Cubic Dy4Fe6RhGe6 from first principles

The starting structure is that of Lu4Rh7Ge6 (Im-3m), with Lu replaced by Dy, and the Rh on one of its sites replaced by Fe.

VASP relaxed the atoms and the lattice in PBE, with PBE PAW potentials (Fe_pv, Ge_d, Rh_pv, Dy_3), a 520 eV cutoff, Gaussian smearing of 0.1 eV and 5×5×5 k-points along the computed cell's own vectors. The spins are collinear and spin–orbit coupling is left out, so no moment has an orbital part. An atom's moment is the part within a sphere round it, so the atoms' moments needn't add up to the cell's. In a test, such moments on V to Ni lay typically 0.2 to 0.4 μB from measured ordered moments. In a test, a search of spin orders like the one below ended with antiparallel spins for three in four known antiferromagnets, and with parallel ones for seven in eight ferromagnets.

Computing times, on virtual CPUs of a shared Intel Xeon server
Method | k-points | Work | Runs | Total CPU time
PBE (VASP) | 5×5×5 | 1 cell of 17 atoms, relaxed | 4 | 5 h
A total includes any relaxation, mostly from another method's geometry, and further runs for band edges, spin states, other properties or references, whose cells and meshes can differ.

The 4f electrons of Dy are frozen in the core, as in Dy³⁺, so no computed moment includes theirs. By Hund's rules the free ion has 10 μB, from spin and orbit together, and a crystal's field can lower that. The PBE formation energy is against the pure elements, each relaxed by the same method, and has no fitted corrections. In a test on known compounds, such values lay typically 0.05 eV per atom from measured enthalpies, and over 0.18 in one case of ten. It doesn't show whether the crystal is stable against other compounds.

Property | Method and value
Net spin moment of the 17-atom cell, without the 4f electrons of Dy | PBE gives 7.48 μB
Formation energy | PBE gives −0.478 eV/atom
Volume | PBE gives 16.26 Å³ per atom

In PBE the state given has parallel spins, and no gap or one of under 0.1 eV. Its spins started with sizes of 3 μB on Fe. The crystal was first relaxed from a start with parallel spins, and two other patterns of signs were then tried at that geometry. The first state is the one given. The nearest other had antiparallel spins that cancel, and lay 88 meV per atom of Fe above it. An order that wasn't tried may lie lower. The relaxation kept the symmetry of the atoms and their starting spins. Any distortions of under 0.02 Å were then averaged out.

The crystal is cubic (Im-3m). Its 17-atom cell in POSCAR format:
Dy4Fe6RhGe6
1.0
-4.1034 4.1034 4.1034
4.1034 -4.1034 4.1034
4.1034 4.1034 -4.1034
Fe Ge Rh Dy
6 6 1 4
Direct
0.75 0.5 0.25
0.5 0.25 0.75
0.75 0.25 0.5
0.25 0.75 0.5
0.25 0.5 0.75
0.5 0.75 0.25
0.6728 0 0.6728
0.6728 0.6728 0
0.3272 0.3272 0
0 0.6728 0.6728
0 0.3272 0.3272
0.3272 0 0.3272
0 0 0
0.5 0.5 0.5
0 0.5 0
0.5 0 0
0 0 0.5

Spin moments in μB, without the 4f electrons of Dy, in the same order of atoms:
PBE: 1.47 1.47 1.47 1.47 1.47 1.47 −0.05 −0.05 −0.05 −0.05 −0.05 −0.05 −0.22 −0.17 −0.17 −0.17 −0.17